Relaxed structures: Ni4SiGe3

A uniaxial stress strained Ni4SiGe3 along [010]. Positive strain is tensile. Indices refer to the conventional cell of the ordered crystal (Pm). The atoms and the rest of the lattice relaxed, so that the only stress is the imposed one.

Ni4SiGe3 (Pm), relaxed in PBEsol (VASP):
{"group": "Pm", "cell": {"a": 5.249, "b": 3.433, "c": 5.679, "beta": 90.04}, "sites": [["Ge", "1a", 0.3146, 0, 0.086], ["Ge", "1a", 0.8143, 0, 0.4093], ["Ge", "1b", 0.1892, 0.5, 0.5918], ["Ni", "1a", 0.4998, 0, 0.6955], ["Ni", "1a", 0.9823, 0, 0.8153], ["Ni", "1b", 0.0032, 0.5, 0.182], ["Ni", "1b", 0.51, 0.5, 0.3074], ["Si", "1b", 0.6865, 0.5, 0.9126]]}

Ni4SiGe3 (Pm), relaxed in r2SCAN (GPAW):
{"group": "Pm", "cell": {"a": 5.261, "b": 3.419, "c": 5.761, "beta": 90.0}, "sites": [["Ge", "1a", 0.1905, 0, 0.4125], ["Ge", "1b", 0.3134, 0.5, 0.9176], ["Ge", "1b", 0.8127, 0.5, 0.5866], ["Ni", "1a", 0.001, 0, 0.8148], ["Ni", "1a", 0.5079, 0, 0.696], ["Ni", "1b", 0.5015, 0.5, 0.3014], ["Ni", "1b", 0.9852, 0.5, 0.1874], ["Si", "1a", 0.6879, 0, 0.0837]]}

Ni4SiGe3 (Pm), relaxed in PBE (CP2K):
{"group": "Pm", "cell": {"a": 5.353, "b": 3.461, "c": 5.82, "beta": 90.0}, "sites": [["Ge", "1a", 0.3122, 0, 0.083], ["Ge", "1a", 0.8124, 0, 0.4121], ["Ge", "1b", 0.1923, 0.5, 0.5894], ["Ni", "1a", 0.503, 0, 0.6995], ["Ni", "1a", 0.9818, 0, 0.8145], ["Ni", "1b", 0.0002, 0.5, 0.1829], ["Ni", "1b", 0.5091, 0.5, 0.3035], ["Si", "1b", 0.689, 0.5, 0.9151]]}

Ni4SiGe3 (Pm), -1% uniaxial strain along [010], relaxed in PBEsol (VASP):
{"group": "Pm", "cell": {"a": 5.283, "b": 3.399, "c": 5.698, "beta": 90.05}, "sites": [["Ge", "1a", 0.3142, 0, 0.084], ["Ge", "1a", 0.8142, 0, 0.4112], ["Ge", "1b", 0.1896, 0.5, 0.5899], ["Ni", "1a", 0.5007, 0, 0.6953], ["Ni", "1a", 0.9822, 0, 0.8155], ["Ni", "1b", 0.0027, 0.5, 0.1818], ["Ni", "1b", 0.5098, 0.5, 0.3076], ["Si", "1b", 0.6866, 0.5, 0.9145]]}

Ni4SiGe3 (Pm), -1% uniaxial strain along [010], relaxed in PBE (CP2K):
{"group": "Pm", "cell": {"a": 5.384, "b": 3.427, "c": 5.834, "beta": 90.01}, "sites": [["Ge", "1a", 0.312, 0, 0.0812], ["Ge", "1a", 0.8125, 0, 0.4136], ["Ge", "1b", 0.1923, 0.5, 0.5877], ["Ni", "1a", 0.5038, 0, 0.6991], ["Ni", "1a", 0.9816, 0, 0.8149], ["Ni", "1b", 0.509, 0.5, 0.3042], ["Ni", "1b", 0.9999, 0.5, 0.1824], ["Si", "1b", 0.6888, 0.5, 0.9168]]}

Ni4SiGe3 (Pm), +1% uniaxial strain along [010], relaxed in PBEsol (VASP):
{"group": "Pm", "cell": {"a": 5.222, "b": 3.468, "c": 5.66, "beta": 90.04}, "sites": [["Ge", "1a", 0.315, 0, 0.088], ["Ge", "1a", 0.8144, 0, 0.4075], ["Ge", "1b", 0.1888, 0.5, 0.5937], ["Ni", "1a", 0.4991, 0, 0.6957], ["Ni", "1a", 0.9824, 0, 0.8151], ["Ni", "1b", 0.0036, 0.5, 0.1822], ["Ni", "1b", 0.5102, 0.5, 0.3072], ["Si", "1b", 0.6865, 0.5, 0.9106]]}

Ni4SiGe3 (Pm), +1% uniaxial strain along [010], relaxed in PBE (CP2K):
{"group": "Pm", "cell": {"a": 5.323, "b": 3.496, "c": 5.802, "beta": 90.01}, "sites": [["Ge", "1a", 0.192, 0, 0.4089], ["Ge", "1b", 0.3125, 0.5, 0.9151], ["Ge", "1b", 0.8123, 0.5, 0.5896], ["Ni", "1a", 0.0006, 0, 0.8169], ["Ni", "1a", 0.5093, 0, 0.6967], ["Ni", "1b", 0.5023, 0.5, 0.3001], ["Ni", "1b", 0.982, 0.5, 0.1858], ["Si", "1a", 0.6891, 0, 0.0868]]}

Ni4SiGe3 (Pm), +2% uniaxial strain along [010], relaxed in PBEsol (VASP):
{"group": "Pm", "cell": {"a": 5.202, "b": 3.502, "c": 5.638, "beta": 90.04}, "sites": [["Ge", "1a", 0.3152, 0, 0.09], ["Ge", "1a", 0.8144, 0, 0.4055], ["Ge", "1b", 0.1886, 0.5, 0.5956], ["Ni", "1a", 0.4986, 0, 0.6957], ["Ni", "1a", 0.9823, 0, 0.815], ["Ni", "1b", 0.0041, 0.5, 0.1823], ["Ni", "1b", 0.5105, 0.5, 0.3071], ["Si", "1b", 0.6864, 0.5, 0.9087]]}

Ni4SiGe3 (Pm), +2% uniaxial strain along [010], relaxed in r2SCAN (GPAW):
{"group": "Pm", "cell": {"a": 5.213, "b": 3.487, "c": 5.722, "beta": 90.01}, "sites": [["Ge", "1a", 0.1903, 0, 0.4089], ["Ge", "1b", 0.3136, 0.5, 0.914], ["Ge", "1b", 0.8125, 0.5, 0.5901], ["Ni", "1a", 0.0017, 0, 0.8143], ["Ni", "1a", 0.5083, 0, 0.6967], ["Ni", "1b", 0.5004, 0.5, 0.3009], ["Ni", "1b", 0.9851, 0.5, 0.188], ["Si", "1a", 0.688, 0, 0.0872]]}

Ni4SiGe3 (Pm), +2% uniaxial strain along [010], relaxed in PBE (CP2K):
{"group": "Pm", "cell": {"a": 5.297, "b": 3.531, "c": 5.783, "beta": 90.01}, "sites": [["Ge", "1a", 0.1919, 0, 0.4071], ["Ge", "1b", 0.3127, 0.5, 0.9132], ["Ge", "1b", 0.8122, 0.5, 0.5914], ["Ni", "1a", 0.0009, 0, 0.8167], ["Ni", "1a", 0.5095, 0, 0.6971], ["Ni", "1b", 0.5016, 0.5, 0.2999], ["Ni", "1b", 0.982, 0.5, 0.186], ["Si", "1a", 0.6891, 0, 0.0886]]}

Ni4SiGe3 (Pm), +2% uniaxial strain along [010], other dimensions held, relaxed in PBEsol (VASP):
{"group": "Pm", "cell": {"a": 5.25, "b": 3.502, "c": 5.679, "beta": 90.04}, "sites": [["Ge", "1a", 0.314, 0, 0.0887], ["Ge", "1a", 0.8134, 0, 0.4068], ["Ge", "1b", 0.1898, 0.5, 0.5944], ["Ni", "1a", 0.4998, 0, 0.6967], ["Ni", "1a", 0.9828, 0, 0.8145], ["Ni", "1b", 0.003, 0.5, 0.1828], ["Ni", "1b", 0.5098, 0.5, 0.3062], ["Si", "1b", 0.6875, 0.5, 0.91]]}

Ni4SiGe3 (Pm), +2% uniaxial strain along [010], other dimensions held, relaxed in PBE (CP2K):
{"group": "Pm", "cell": {"a": 5.353, "b": 3.531, "c": 5.82, "beta": 90.0}, "sites": [["Ge", "1a", 0.1888, 0, 0.5903], ["Ge", "1a", 0.6887, 0, 0.9144], ["Ge", "1b", 0.8067, 0.5, 0.4081], ["Ni", "1a", 0.0178, 0, 0.1864], ["Ni", "1a", 0.497, 0, 0.2991], ["Ni", "1b", 0, 0.5, 0.8163], ["Ni", "1b", 0.491, 0.5, 0.6981], ["Si", "1b", 0.3099, 0.5, 0.0874]]}
